Relaxed structures from a DFT study of Sn on As's site in AlAs (F-43m)

They can include metastable forms and reference structures, such as a clean host or a free molecule. Learned potentials proposed many of the starting structures, and made any amorphous part.

A periodic cell (Al27As26Sn, charge -1), relaxed in r2SCAN:
54
Lattice="-8.5181 0 8.5181 0 8.5181 8.5181 -8.5181 8.5181 0" pbc="T T T"
Al -5.672 2.85 2.841
Al -8.521 5.688 2.844
Al -11.351 8.515 2.842
Al -0.052 2.886 2.897
Al -5.638 8.475 2.877
As -4.253 4.273 4.259
As -7.094 7.084 4.277
As -9.963 9.939 4.286
Al -8.514 2.836 5.694
Al -2.837 2.841 5.675
Al -5.691 5.685 5.675
Al -14.192 8.516 5.682
Al -8.519 8.514 5.674
As -7.088 4.279 7.078
As -9.931 7.091 7.103
As -4.251 7.098 7.089
As -12.745 9.94 7.067
As -7.099 9.94 7.096
As -9.938 12.79 7.093
Al -11.339 2.837 8.52
Al -5.617 2.886 8.461
Al -14.19 5.69 8.514
Al -8.511 5.665 8.521
Al -11.36 8.515 8.514
Al -5.671 8.517 8.511
Al -0.037 8.473 8.479
Al -8.521 11.367 8.513
Al -11.354 14.204 8.527
As -9.954 4.281 9.945
As -12.754 7.083 9.941
As -7.095 7.101 9.937
As -9.937 9.941 9.934
As -4.255 9.94 9.939
Sn -15.614 9.957 9.935
As -12.752 12.801 9.93
As -7.097 12.786 9.937
As -9.957 15.6 9.934
Al -11.355 5.686 11.343
Al -8.521 8.517 11.361
Al -11.369 11.356 11.357
Al -14.197 14.184 11.354
As -9.941 7.099 12.782
As -12.761 9.93 12.791
As -7.093 9.94 12.776
As -15.619 12.8 12.798
As -9.933 12.767 12.778
As -12.778 15.609 12.774
Al -11.355 8.538 14.196
Al -14.194 11.356 14.184
Al -17.021 14.204 14.196
Al -11.355 14.189 14.198
As -9.948 9.928 15.603
As -12.775 12.768 15.62
As -15.617 15.601 15.595

A periodic cell (Al27As26Sn, charge +1), relaxed in r2SCAN:
54
Lattice="-8.5181 0 8.5181 0 8.5181 8.5181 -8.5181 8.5181 0" pbc="T T T"
Al -2.837 5.662 2.849
Al -5.567 8.415 2.965
As -9.864 9.929 4.19
As -4.257 4.225 4.253
As -7.098 7.042 4.291
Al -2.84 2.841 5.677
Al -11.354 5.694 5.68
Al -5.664 5.662 5.676
Al -8.475 8.525 5.678
Al -2.835 8.495 5.677
Al -5.646 11.338 5.699
Al -8.529 14.179 5.675
As -7.169 4.309 7.057
As -4.256 7.074 7.094
As -9.964 7.161 7.075
As -7.08 9.938 7.105
As -9.934 12.74 7.097
As -12.846 9.935 7.169
Al -0.108 8.415 8.396
Al -5.659 3.096 8.484
Al -2.838 5.66 8.5
Al -8.537 5.759 8.495
Al -5.664 8.508 8.509
Al -8.508 11.343 8.525
Al -2.845 11.336 8.493
Al -5.679 14.184 8.524
Al -11.364 8.53 8.559
As -9.962 4.301 9.869
As -12.748 7.05 9.942
As -7.094 7.116 9.938
Sn -15.61 9.776 9.931
As -4.259 9.939 9.923
As -7.096 12.767 9.935
As -9.967 15.561 9.933
As -9.932 9.941 9.951
As -12.744 12.82 10.004
Al -2.83 8.527 11.316
Al -5.684 11.344 11.347
Al -8.543 3.094 11.398
Al -5.65 5.76 11.38
Al -8.525 8.51 11.364
Al -11.344 11.338 11.382
Al -8.512 14.181 11.351
As -9.935 7.073 12.774
As -12.736 9.927 12.818
As -7.109 9.939 12.769
As -15.537 12.822 12.814
As -9.945 12.789 12.78
As -12.747 15.679 12.804
Al -5.715 8.53 14.201
Al -8.541 11.339 14.177
As -9.969 9.926 15.574
As -12.764 12.789 15.615
As -15.614 15.559 15.582

A periodic cell (Al27As26Sn, charge +1, atomic moments summing to 1 μB), relaxed in r2SCAN:
54
Lattice="-8.5181 0 8.5181 0 8.5181 8.5181 -8.5181 8.5181 0" pbc="T T T"
Al -5.684 5.691 0.018
Al -8.496 5.689 2.832
Al -2.838 5.67 2.846
Al -0.134 2.971 2.956
Al -5.537 8.461 2.989
As -4.258 4.246 4.256
As -7.088 7.08 4.286
As -9.952 9.89 4.279
Al -2.835 2.854 5.679
Al -11.356 5.694 5.677
Al -5.669 5.668 5.678
Al -8.489 8.511 5.704
Al -2.835 8.487 5.679
Al -5.662 11.352 5.709
Al -8.521 14.188 5.682
As -7.133 4.276 7.069
As -9.937 7.104 7.099
As -4.259 7.082 7.104
As -12.756 9.891 7.078
As -7.088 9.94 7.11
As -9.928 12.764 7.105
Al -5.566 2.971 8.376
Al -0.143 8.48 8.363
Al -8.513 5.701 8.52
Al -11.333 8.513 8.544
Al -5.672 8.513 8.516
Al -8.506 11.354 8.527
Al -2.871 11.361 8.504
Al -11.35 14.19 8.51
As -9.96 4.274 9.901
As -12.752 7.085 9.946
As -7.097 7.106 9.935
As -9.925 9.94 9.943
As -4.267 9.942 9.929
As -7.094 12.78 9.938
As -9.944 15.611 9.94
Sn -15.596 9.866 9.954
As -12.758 12.78 9.967
Al -5.684 5.696 11.349
Al -2.864 8.517 11.335
Al -8.519 8.513 11.358
Al -11.327 11.352 11.37
Al -5.681 11.355 11.351
As -9.928 7.081 12.774
As -7.103 9.942 12.763
As -12.714 9.963 12.837
As -15.582 12.781 12.795
As -9.934 12.81 12.766
As -12.778 15.617 12.77
Al -5.697 8.516 14.166
Al -8.529 11.361 14.158
As -9.996 9.976 15.553
As -12.783 12.81 15.618
As -15.611 15.609 15.602

A periodic cell (Al27As26Sn, charge +3), relaxed in r2SCAN:
54
Lattice="-8.5181 0 8.5181 0 8.5181 8.5181 -8.5181 8.5181 0" pbc="T T T"
Al -5.691 5.679 0.032
Al -8.476 5.679 2.828
Al -2.848 5.667 2.867
Al -0.251 3.1 3.052
Al -5.451 8.439 3.079
As -4.261 4.226 4.257
As -7.093 7.082 4.287
As -9.933 9.854 4.264
Al -2.831 2.866 5.684
Al -11.36 5.701 5.671
Al -5.651 5.663 5.677
Al -8.47 8.513 5.733
Al -2.835 8.463 5.681
Al -5.659 11.342 5.747
Al -8.538 14.181 5.69
As -7.178 4.275 7.055
As -9.949 7.111 7.087
As -4.259 7.073 7.115
As -12.773 9.853 7.097
As -7.08 9.933 7.128
As -9.912 12.741 7.12
Al -5.471 3.1 8.26
Al -0.235 8.465 8.264
Al -8.52 5.734 8.515
Al -5.674 8.503 8.522
Al -8.487 11.341 8.546
Al -2.918 11.358 8.495
Al -11.333 14.187 8.493
Al -11.305 8.517 8.563
As -9.976 4.273 9.857
As -12.758 7.09 9.936
As -7.101 7.104 9.931
As -4.281 9.939 9.923
As -7.088 12.774 9.944
Sn -15.583 9.731 9.957
As -9.907 9.934 9.952
As -12.758 12.764 10.001
As -9.923 15.624 9.96
Al -5.691 5.721 11.342
Al -2.892 8.521 11.319
Al -5.686 11.347 11.345
Al -8.512 8.503 11.356
Al -11.288 11.342 11.373
As -7.109 9.938 12.748
As -9.92 7.073 12.772
As -15.548 12.764 12.794
As -9.936 12.832 12.758
As -12.779 15.617 12.768
As -12.685 9.995 12.866
Al -5.713 8.517 14.136
Al -8.537 11.357 14.113
As -10.031 10.016 15.52
As -12.791 12.834 15.614
As -15.596 15.616 15.615

A periodic cell (Al27As26Sn, charge +2, atomic moments summing to 0.5 μB), relaxed in r2SCAN:
54
Lattice="-8.5181 0 8.5181 0 8.5181 8.5181 -8.5181 8.5181 0" pbc="T T T"
Al -5.687 5.685 0.021
Al -8.491 5.684 2.83
Al -2.843 5.663 2.858
Al -0.151 3.07 2.973
Al -5.509 8.445 3.021
As -9.912 9.875 4.242
As -4.258 4.223 4.257
As -7.089 7.069 4.29
Al -2.833 2.855 5.683
Al -11.36 5.701 5.672
Al -5.657 5.662 5.676
Al -8.47 8.515 5.714
Al -2.835 8.476 5.679
Al -5.653 11.344 5.726
Al -8.531 14.18 5.686
As -7.167 4.283 7.059
As -9.953 7.126 7.084
As -4.256 7.069 7.105
As -12.795 9.877 7.12
As -7.078 9.937 7.12
As -9.921 12.738 7.111
Al -0.171 8.463 8.329
Al -5.552 3.071 8.36
Al -8.527 5.735 8.507
Al -5.67 8.503 8.515
Al -8.493 11.344 8.54
Al -2.89 11.353 8.491
Al -11.341 14.183 8.5
Al -11.325 8.519 8.564
As -9.97 4.278 9.867
As -12.751 7.075 9.944
As -7.1 7.105 9.932
Sn -15.598 9.784 9.949
As -4.276 9.941 9.92
As -7.091 12.778 9.941
As -9.943 15.6 9.943
As -9.915 9.938 9.954
As -12.751 12.784 9.998
Al -2.869 8.524 11.314
Al -5.687 11.348 11.345
Al -5.677 5.73 11.356
Al -8.519 8.503 11.36
Al -11.31 11.344 11.38
As -9.928 7.069 12.774
As -7.112 9.941 12.754
As -12.706 9.966 12.846
As -15.551 12.785 12.802
As -9.937 12.82 12.766
As -12.77 15.642 12.777
Al -8.54 11.354 14.14
Al -5.717 8.522 14.159
As -10.006 9.98 15.542
As -12.783 12.82 15.615
As -15.608 15.594 15.598

A periodic cell (Al27As26Sn, charge +3), relaxed in r2SCAN:
54
Lattice="-8.5181 0 8.5181 0 8.5181 8.5181 -8.5181 8.5181 0" pbc="T T T"
Al -5.67 5.678 0.026
Al -8.487 5.7 2.815
Al -2.797 5.652 2.87
Al -0.248 3.118 3.07
Al -5.42 8.421 3.066
As -4.267 4.26 4.252
As -7.105 7.13 4.256
As -9.955 9.901 4.273
Al -5.654 5.722 5.642
Al -2.838 2.905 5.683
Al -11.365 5.718 5.654
Al -0.017 5.67 5.675
Al -8.48 8.546 5.713
Al -2.805 8.496 5.691
Al -5.644 11.354 5.731
As -7.18 4.336 7.01
As -9.955 7.142 7.067
As -4.265 7.117 7.1
As -12.803 9.882 7.107
As -7.083 9.962 7.108
As -9.918 12.771 7.122
Al -5.493 3.173 8.22
Al -0.212 8.465 8.28
Al -2.817 5.712 8.473
Al -8.525 5.762 8.493
Al -5.68 8.538 8.517
Al -8.491 11.359 8.538
Al -2.894 11.371 8.492
Al -11.31 8.527 8.552
Sn -15.371 9.69 9.789
As -9.936 4.273 9.855
As -12.716 7.069 9.943
As -7.107 7.127 9.919
As -9.922 9.956 9.942
As -4.274 9.968 9.92
As -7.091 12.799 9.937
As -12.771 12.799 9.975
As -9.934 15.648 9.952
Al -5.694 5.743 11.332
Al -8.514 8.528 11.347
Al -2.885 8.548 11.319
Al -5.689 11.367 11.341
Al -11.312 11.36 11.355
As -7.114 9.963 12.75
As -9.95 12.848 12.735
As -9.913 7.1 12.776
As -15.545 12.782 12.791
As -12.782 15.645 12.754
As -12.678 9.991 12.858
Al -5.719 8.526 14.128
Al -8.546 11.386 14.103
As -9.99 10.027 15.542
As -12.774 12.838 15.607
As -15.59 15.619 15.614

A periodic cell (Al64As63Sn, charge -1), relaxed in r2SCAN:
128
Lattice="-11.3574 0 11.3574 0 11.3574 11.3574 -11.3574 11.3574 0" pbc="T T T"
Al -5.675 2.837 2.839
Al -8.52 5.681 2.838
Al -11.359 8.526 2.841
Al -14.189 11.355 2.842
Al -0.056 2.89 2.897
Al -8.47 11.305 2.887
As -4.262 4.262 4.261
As -7.098 7.099 4.259
As -9.934 9.908 4.291
As -12.813 12.782 4.295
Al -8.519 2.837 5.683
Al -11.36 5.679 5.683
Al -5.681 5.679 5.677
Al -8.525 8.508 5.689
Al -17.034 11.353 5.681
Al -11.359 11.355 5.671
Al -14.21 14.193 5.692
As -7.097 4.262 7.096
As -9.938 7.099 7.098
As -4.26 7.103 7.098
As -12.778 9.936 7.1
As -7.099 9.938 7.099
As -15.616 12.775 7.098
As -9.938 12.777 7.095
As -12.779 15.62 7.101
Al -11.355 2.837 8.53
Al -14.195 5.674 8.52
Al -8.523 5.69 8.507
Al -11.36 8.513 8.517
Al -5.681 8.523 8.52
Al -19.874 11.355 8.526
Al -14.199 11.352 8.516
Al -8.52 11.357 8.516
Al -17.023 14.193 8.505
Al -11.357 14.195 8.514
Al -14.195 17.037 8.519
As -9.93 4.291 9.907
As -12.776 7.096 9.939
As -7.096 7.102 9.935
As -15.615 9.936 9.937
As -9.939 9.936 9.937
As -4.26 9.938 9.938
As -18.42 12.783 9.902
As -12.779 12.777 9.936
As -7.098 12.778 9.937
As -15.614 15.62 9.936
As -9.938 15.618 9.936
As -12.778 18.456 9.937
Al -8.46 2.89 11.302
Al -0.049 11.303 11.31
Al -14.185 2.837 11.36
Al -17.033 5.679 11.355
Al -11.356 5.667 11.359
Al -19.874 8.526 11.357
Al -14.198 8.513 11.354
Al -8.519 8.514 11.359
Al -17.044 11.355 11.356
Al -11.358 11.355 11.357
Al -5.676 11.357 11.36
Al -14.2 14.194 11.358
Al -8.517 14.198 11.357
Al -17.024 17.048 11.362
Al -11.356 17.039 11.359
Al -14.208 19.864 11.363
As -12.809 4.292 12.785
As -15.616 7.099 12.777
As -9.937 7.095 12.778
As -18.424 9.907 12.782
As -12.778 9.936 12.776
As -7.098 9.936 12.779
Sn -21.296 12.786 12.776
As -15.62 12.777 12.777
As -9.938 12.778 12.777
As -4.256 12.776 12.778
As -18.423 15.65 12.77
As -12.779 15.618 12.777
As -7.097 15.618 12.778
As -15.617 18.456 12.778
As -9.938 18.461 12.777
As -12.81 21.263 12.773
Al -14.208 5.69 14.192
Al -17.025 8.507 14.191
Al -11.356 8.514 14.196
Al -14.199 11.358 14.195
Al -8.517 11.355 14.198
Al -17.047 14.195 14.196
Al -11.358 14.198 14.198
Al -19.876 17.025 14.197
Al -14.2 17.036 14.2
Al -17.034 19.871 14.2
As -12.779 7.102 15.619
As -15.616 9.939 15.616
As -9.936 9.936 15.618
As -18.427 12.771 15.645
As -12.778 12.778 15.618
As -7.097 12.777 15.618
As -21.302 15.65 15.649
As -15.617 15.615 15.616
As -9.938 15.617 15.618
As -18.456 18.454 15.617
As -12.778 18.453 15.617
As -15.618 21.293 15.618
Al -14.195 8.523 17.034
Al -17.027 11.365 17.046
Al -11.355 11.357 17.039
Al -19.877 14.195 17.026
Al -14.199 14.198 17.04
Al -22.71 17.048 17.048
Al -17.037 17.032 17.036
Al -19.872 19.871 17.038
Al -14.197 19.871 17.038
As -12.777 9.938 18.455
As -15.617 12.778 18.456
As -9.937 12.776 18.459
As -18.457 15.615 18.456
As -12.775 15.614 18.457
As -21.294 18.456 18.456
As -15.616 18.451 18.457
As -18.454 21.293 18.455
Al -14.207 11.365 19.866
Al -17.033 14.198 19.874
Al -19.873 17.036 19.873
Al -22.709 19.864 19.865
Al -17.035 19.871 19.875
As -12.806 12.77 21.267
As -15.616 15.614 21.297
As -18.455 18.453 21.295
As -21.3 21.264 21.263

A periodic cell (Al64As63Sn, charge +1), relaxed in r2SCAN:
128
Lattice="-11.3574 0 11.3574 0 11.3574 11.3574 -11.3574 11.3574 0" pbc="T T T"
Al -5.656 8.484 2.857
Al -8.403 11.255 2.971
As -4.25 4.252 4.245
As -12.698 12.766 4.184
As -7.092 7.075 4.268
As -9.929 9.877 4.307
Al -5.684 0.013 5.673
Al -2.814 2.86 5.656
Al -5.673 5.662 5.683
Al -14.192 8.537 5.676
Al -8.503 8.481 5.706
Al -2.841 8.512 5.681
Al -5.651 11.349 5.709
Al -11.314 11.359 5.682
Al -8.49 14.192 5.703
As -7.113 4.254 7.106
As -9.952 7.1 7.103
As -4.258 7.081 7.098
As -7.092 9.927 7.101
As -12.777 9.968 7.088
As -15.616 12.784 7.1
As -9.923 12.785 7.108
As -12.762 15.61 7.092
Al -5.705 2.86 8.543
Al -14.203 5.699 8.514
Al -8.519 5.711 8.498
Al -17.041 8.538 8.525
Al -11.355 8.546 8.508
Al -5.676 8.511 8.517
Al -0.016 8.481 8.493
Al -2.866 11.349 8.49
Al -14.191 11.37 8.528
Al -8.502 11.355 8.52
Al -11.347 14.197 8.527
Al -14.202 17.018 8.515
As -9.993 4.326 9.896
As -12.799 7.15 9.92
As -7.1 7.098 9.939
As -4.259 9.927 9.931
As -15.632 9.97 9.942
As -9.935 9.951 9.936
As -12.774 12.786 9.943
As -7.091 12.786 9.933
As -9.931 15.62 9.938
As -12.785 18.431 9.931
As -18.535 12.769 10.016
As -15.625 15.609 9.953
Al -0.117 11.255 11.231
Al -8.497 3.088 11.326
Al -11.374 5.76 11.341
Al -2.862 8.483 11.341
Al -5.677 11.356 11.344
Al -2.855 14.19 11.335
Al -17.038 5.682 11.355
Al -5.662 5.709 11.358
Al -14.21 8.548 11.362
Al -8.511 8.538 11.353
Al -17.04 11.362 11.404
Al -11.354 11.364 11.361
Al -14.191 14.197 11.369
Al -8.515 14.197 11.356
Al -11.358 17.027 11.358
Al -8.525 19.866 11.366
As -12.807 4.317 12.726
As -15.612 7.1 12.766
As -9.937 7.133 12.779
As -18.418 9.884 12.791
As -12.781 9.952 12.781
As -7.094 9.951 12.776
Sn -21.291 12.632 12.775
As -15.611 12.785 12.793
As -9.937 12.784 12.778
As -4.264 12.785 12.764
As -12.779 15.62 12.784
As -7.096 15.62 12.772
As -18.422 15.678 12.83
As -9.938 18.446 12.778
As -15.62 18.457 12.792
As -12.816 21.239 12.766
Al -11.382 3.086 14.238
Al -14.213 5.708 14.198
Al -8.498 5.761 14.216
Al -11.363 8.538 14.204
Al -5.664 8.548 14.197
Al -14.197 11.357 14.213
Al -8.52 11.365 14.195
Al -2.836 11.361 14.153
Al -17.02 14.192 14.223
Al -11.36 14.197 14.2
Al -5.684 14.197 14.188
Al -14.194 17.039 14.203
Al -8.517 17.028 14.198
Al -11.351 19.866 14.192
As -12.774 7.097 15.616
As -15.616 9.928 15.624
As -9.94 9.952 15.621
As -12.784 12.786 15.623
As -7.101 12.786 15.614
As -15.616 15.633 15.627
As -9.944 15.62 15.618
As -18.434 18.508 15.639
As -12.78 18.465 15.62
As -15.6 21.327 15.616
As -18.403 12.776 15.672
As -21.236 15.681 15.659
Al -11.372 11.357 17.036
Al -14.203 14.203 17.042
Al -8.528 14.197 17.03
Al -11.362 17.04 17.034
Al -17.029 17.057 17.045
Al -11.357 5.71 17.057
Al -8.519 8.548 17.05
As -9.952 12.785 18.45
As -12.783 9.927 18.454
As -15.616 12.781 18.457
As -18.443 15.634 18.463
As -12.788 15.634 18.453
As -21.28 18.457 18.453
As -15.616 18.487 18.458
As -18.456 21.327 18.47
Al -8.561 11.361 19.877
Al -17.028 14.202 19.873
Al -11.383 14.193 19.856
Al -19.87 17.04 19.881
As -12.829 12.776 21.242
As -15.616 15.633 21.289
As -18.452 18.465 21.295
As -21.305 21.234 21.25

A periodic cell (Al64As63Sn, atomic moments summing to 0.5 μB), relaxed in r2SCAN:
128
Lattice="-11.3574 0 11.3574 0 11.3574 11.3574 -11.3574 11.3574 0" pbc="T T T"
Al -8.521 8.515 0.005
Al -5.661 8.492 2.845
Al -8.431 11.268 2.936
As -12.753 12.778 4.237
As -4.254 4.257 4.255
As -7.094 7.086 4.265
As -9.933 9.889 4.301
Al -5.679 0.002 5.679
Al -2.831 2.842 5.672
Al -5.677 5.668 5.681
Al -14.195 8.523 5.679
Al -8.514 8.491 5.699
Al -2.839 8.514 5.679
Al -11.338 11.356 5.676
Al -5.66 11.353 5.7
Al -8.505 14.188 5.687
As -7.103 4.258 7.103
As -9.945 7.096 7.102
As -4.259 7.09 7.099
As -7.095 9.93 7.101
As -12.777 9.951 7.094
As -15.617 12.781 7.099
As -9.932 12.778 7.103
As -12.773 15.615 7.095
Al -5.687 2.842 8.527
Al -14.199 5.684 8.517
Al -8.522 5.697 8.504
Al -17.038 8.524 8.521
Al -11.358 8.528 8.512
Al -5.679 8.513 8.519
Al -14.197 11.359 8.521
Al -8.511 11.354 8.518
Al -2.859 11.353 8.499
Al -11.355 14.195 8.52
Al -14.199 17.025 8.517
Al -11.362 19.848 8.499
As -9.968 4.309 9.902
As -12.79 7.124 9.928
As -7.098 7.096 9.938
As -9.938 9.942 9.938
As -4.26 9.93 9.935
As -15.625 9.953 9.941
As -12.778 12.779 9.939
As -7.095 12.78 9.936
As -15.622 15.614 9.943
As -9.936 15.617 9.937
As -12.782 18.443 9.934
As -18.481 12.779 9.963
Al -8.481 3.002 11.314
Al -11.368 5.717 11.349
Al -0.088 11.268 11.264
Al -2.843 14.187 11.347
Al -17.035 5.679 11.355
Al -5.666 5.695 11.361
Al -14.206 8.53 11.359
Al -8.514 8.523 11.355
Al -17.043 11.358 11.38
Al -11.357 11.359 11.359
Al -5.677 11.354 11.352
Al -14.197 14.195 11.361
Al -8.516 14.196 11.357
Al -11.358 17.031 11.358
Al -14.215 19.849 11.354
As -12.809 4.304 12.75
As -15.614 7.097 12.772
As -9.937 7.114 12.778
As -18.42 9.893 12.786
As -12.779 9.942 12.779
As -7.096 9.942 12.778
Sn -21.295 12.698 12.778
As -15.614 12.779 12.784
As -9.938 12.78 12.778
As -4.262 12.778 12.772
As -12.78 15.616 12.78
As -7.096 15.617 12.776
As -18.424 15.663 12.807
As -9.938 18.45 12.778
As -15.62 18.453 12.785
As -12.814 21.249 12.77
Al -11.396 3.001 14.244
Al -14.209 5.695 14.195
Al -8.507 5.718 14.209
Al -11.36 8.524 14.202
Al -5.67 8.53 14.199
Al -14.198 11.355 14.205
Al -8.518 11.359 14.198
Al -2.833 11.357 14.177
Al -17.033 14.188 14.21
Al -11.359 14.196 14.2
Al -5.678 14.195 14.195
Al -14.197 17.036 14.202
Al -8.518 17.031 14.198
Al -11.355 19.872 14.194
As -12.777 7.096 15.618
As -15.616 9.931 15.621
As -9.938 9.942 15.619
As -12.781 12.78 15.621
As -7.098 12.779 15.618
As -15.617 15.62 15.621
As -9.94 15.617 15.62
As -18.443 18.482 15.63
As -12.779 18.458 15.619
As -15.608 21.31 15.617
As -18.415 12.77 15.66
As -21.265 15.665 15.654
Al -8.517 8.529 17.046
Al -11.364 11.355 17.038
Al -14.201 14.197 17.041
Al -8.521 14.196 17.037
Al -17.033 17.041 17.041
Al -11.362 17.036 17.037
Al -11.354 5.696 17.052
As -12.781 9.93 18.455
As -15.617 12.776 18.457
As -9.943 12.779 18.453
As -18.452 15.621 18.459
As -12.781 15.62 18.456
As -21.288 18.454 18.454
As -15.616 18.466 18.458
As -18.456 21.31 18.464
Al -8.538 11.357 19.881
Al -17.031 14.197 19.873
Al -11.37 14.188 19.871
Al -19.871 17.036 19.877
As -12.818 12.769 21.254
As -15.616 15.62 21.294
As -18.454 18.458 21.296
As -21.302 21.247 21.255

A periodic cell (Al64As63Sn, charge +2, atomic moments summing to 0.5 μB), relaxed in r2SCAN:
128
Lattice="-11.3574 0 11.3574 0 11.3574 11.3574 -11.3574 11.3574 0" pbc="T T T"
Al -8.526 8.518 0.016
Al -8.517 5.675 2.842
Al -2.866 5.702 2.848
Al -11.341 8.518 2.834
Al -5.655 8.492 2.865
Al -0.146 3.049 2.973
Al -8.358 11.286 3.012
As -12.759 12.737 4.245
As -4.258 4.245 4.25
As -7.092 7.083 4.268
As -9.928 9.903 4.301
Al -2.845 2.861 5.688
Al -5.675 5.669 5.683
Al -0.01 5.7 5.704
Al -14.195 8.532 5.676
Al -8.495 8.49 5.708
Al -2.838 8.506 5.68
Al -5.637 11.34 5.723
Al -11.322 11.353 5.71
Al -8.495 14.188 5.722
As -7.108 4.246 7.099
As -9.949 7.098 7.1
As -4.257 7.083 7.101
As -12.778 9.948 7.099
As -7.09 9.929 7.11
As -15.616 12.757 7.1
As -9.926 12.78 7.118
As -12.765 15.603 7.102
Al -5.672 2.861 8.513
Al -14.206 5.695 8.509
Al -8.511 5.704 8.491
Al -17.04 8.532 8.52
Al -11.354 8.53 8.517
Al -5.677 8.506 8.522
Al -0.022 8.496 8.497
Al -2.882 11.343 8.475
Al -14.183 11.361 8.535
Al -8.506 11.351 8.531
Al -11.346 14.195 8.539
Al -5.682 14.2 8.519
Al -14.197 17.028 8.519
Al -8.517 17.043 8.531
As -9.988 4.294 9.899
As -12.792 7.123 9.925
As -7.104 7.088 9.945
As -15.621 9.949 9.94
As -9.938 9.94 9.939
As -4.265 9.933 9.934
As -12.77 12.779 9.946
As -7.098 12.784 9.938
As -9.931 15.622 9.943
As -12.778 18.442 9.936
As -18.473 12.738 9.954
As -15.614 15.602 9.95
Al -8.395 3.049 11.207
Al -0.167 11.302 11.18
Al -11.367 5.736 11.349
Al -5.656 5.699 11.348
Al -2.856 8.499 11.335
Al -5.69 11.353 11.347
Al -2.888 14.196 11.333
Al -14.201 8.531 11.362
Al -8.515 8.531 11.354
Al -17.011 11.356 11.394
Al -11.352 11.358 11.364
Al -14.178 14.195 11.37
Al -8.519 14.196 11.361
Al -11.354 17.032 11.361
Al -5.692 17.045 11.357
As -12.811 4.289 12.729
As -15.618 7.099 12.767
As -9.94 7.117 12.776
As -18.423 9.909 12.789
As -12.778 9.941 12.777
As -7.1 9.941 12.776
Sn -21.282 12.651 12.788
As -15.6 12.781 12.79
As -9.938 12.78 12.778
As -4.277 12.783 12.765
As -18.434 15.636 12.821
As -12.773 15.623 12.784
As -7.102 15.623 12.773
As -15.615 18.457 12.789
As -9.936 18.454 12.78
As -12.797 21.279 12.775
Al -8.515 5.733 14.2
Al -11.362 8.531 14.2
Al -5.679 8.532 14.193
Al -14.186 11.352 14.209
Al -8.524 11.359 14.192
Al -2.868 11.36 14.165
Al -16.997 14.188 14.22
Al -11.355 14.197 14.197
Al -5.696 14.197 14.188
Al -14.184 17.042 14.199
As -12.771 7.088 15.611
As -15.608 9.93 15.625
As -9.939 9.941 15.615
As -12.779 12.784 15.617
As -7.105 12.78 15.61
As -21.25 15.639 15.644
As -15.608 15.638 15.623
As -9.943 15.623 15.614
As -18.447 18.478 15.624
As -12.775 18.475 15.614
As -15.615 21.306 15.614
As -18.376 12.797 15.699
Al -8.523 8.531 17.035
Al -11.369 11.353 17.024
Al -5.693 11.361 17.021
Al -14.198 14.2 17.032
Al -8.527 14.197 17.019
Al -11.358 17.046 17.024
Al -17.033 17.05 17.04
As -12.782 9.932 18.449
As -9.95 12.783 18.437
As -12.79 15.641 18.439
As -15.617 12.792 18.456
As -18.449 15.638 18.467
As -21.284 18.456 18.457
As -15.62 18.478 18.453
As -18.458 21.306 18.454
Al -8.549 11.359 19.844
Al -11.383 14.197 19.825
As -12.859 12.808 21.212
As -15.633 15.64 21.284
As -18.46 18.475 21.298
As -21.297 21.273 21.268

A periodic cell (Al27As26Sn, charge +3), relaxed in HSE06:
54
Lattice="-8.5181 0 8.5181 0 8.5181 8.5181 -8.5181 8.5181 0" pbc="T T T"
Al -5.693 5.662 0.03
Al -8.482 5.662 2.826
Al -2.842 5.67 2.86
Al -0.294 3.161 3.109
Al -5.419 8.395 3.112
As -4.257 4.245 4.259
As -7.102 7.084 4.282
As -9.922 9.859 4.254
Al -2.834 2.863 5.681
Al -11.358 5.692 5.675
Al -5.656 5.668 5.678
Al -0.019 5.671 5.686
Al -8.471 8.507 5.737
Al -2.838 8.482 5.677
Al -5.665 11.338 5.748
As -7.173 4.277 7.063
As -9.942 7.107 7.094
As -4.256 7.085 7.104
As -12.783 9.858 7.109
As -7.088 9.938 7.128
As -9.924 12.76 7.107
Al -5.414 3.158 8.219
Al -0.272 8.427 8.226
Al -8.508 5.734 8.524
Al -2.822 5.674 8.492
Al -5.673 8.506 8.519
Al -8.5 11.347 8.534
Al -2.915 11.351 8.505
Al -11.301 8.509 8.563
As -9.967 4.275 9.859
As -12.762 7.091 9.93
As -7.098 7.118 9.935
Sn -15.59 9.577 9.946
As -9.908 9.938 9.946
As -4.282 9.941 9.93
As -7.093 12.77 9.941
As -12.757 12.776 10.006
As -9.922 15.629 9.959
Al -5.691 5.728 11.343
Al -2.892 8.517 11.32
Al -5.681 11.351 11.35
Al -8.514 8.506 11.358
Al -11.286 11.337 11.368
As -7.103 9.942 12.748
As -9.93 7.085 12.776
As -15.546 12.777 12.796
As -9.934 12.825 12.762
As -12.776 15.621 12.771
As -12.695 10.005 12.857
Al -5.713 8.514 14.136
Al -8.526 11.352 14.117
As -10.028 10.027 15.521
As -12.788 12.825 15.617
As -15.593 15.62 15.617
